Relaxed structures: ScAlN2

A uniaxial stress strained ScAlN2 along [1-100]. Positive strain is tensile. Indices refer to the conventional cell of the ordered crystal (R3m). On the cubic axes of the simpler crystal in which Al and Sc aren't told apart, [1-100] is of the type <211>. The atoms and the rest of the lattice relaxed, so that the only stress is the imposed one.

ScAlN2 (R3m), -1.6% uniaxial strain along [1-100], relaxed in PBEsol (Quantum ESPRESSO):
{"group": "Cm", "cell": {"a": 5.537, "b": 3.272, "c": 5.685, "beta": 108.01}, "sites": [["Al", "2a", 0.4985, 0, 0.4966], ["N", "2a", 0.369, 0.5, 0.6073], ["N", "2a", 0.3829, 0, 0.1461], ["Sc", "2a", 0.4996, 0.5, 0.9999]]}

ScAlN2 (R3m), -0.8% uniaxial strain along [1-100], relaxed in PBEsol (Quantum ESPRESSO):
{"group": "Cm", "cell": {"a": 5.582, "b": 3.26, "c": 5.701, "beta": 108.66}, "sites": [["Al", "2a", 0.4989, 0, 0.4967], ["N", "2a", 0.3693, 0.5, 0.6072], ["N", "2a", 0.3822, 0, 0.1458], ["Sc", "2a", 0.4997, 0.5, 0.0003]]}

ScAlN2 (R3m), +0.8% uniaxial strain along [1-100], relaxed in PBEsol (Quantum ESPRESSO):
{"group": "Cm", "cell": {"a": 5.672, "b": 3.239, "c": 5.719, "beta": 109.66}, "sites": [["Al", "2a", 0.001, 0.5, 0.5031], ["N", "2a", 0.1186, 0.5, 0.8551], ["N", "2a", 0.1312, 0, 0.393], ["Sc", "2a", 0.4992, 0.5, 0.9989]]}

ScAlN2 (R3m), +1.6% uniaxial strain along [1-100], relaxed in PBEsol (Quantum ESPRESSO):
{"group": "Cm", "cell": {"a": 5.717, "b": 3.23, "c": 5.725, "beta": 110.12}, "sites": [["Al", "2a", 0.001, 0.5, 0.5029], ["N", "2a", 0.1189, 0.5, 0.8555], ["N", "2a", 0.1315, 0, 0.3931], ["Sc", "2a", 0.4986, 0.5, 0.9984]]}

ScAlN2 (R3m), +1.6% uniaxial strain along [1-100], other dimensions held, relaxed in PBEsol (Quantum ESPRESSO):
{"group": "Cm", "cell": {"a": 5.717, "b": 3.249, "c": 5.721, "beta": 109.46}, "sites": [["Al", "2a", 0.0017, 0.5, 0.5031], ["N", "2a", 0.1183, 0.5, 0.8556], ["N", "2a", 0.1326, 0, 0.3929], ["Sc", "2a", 0.4975, 0.5, 0.9983]]}
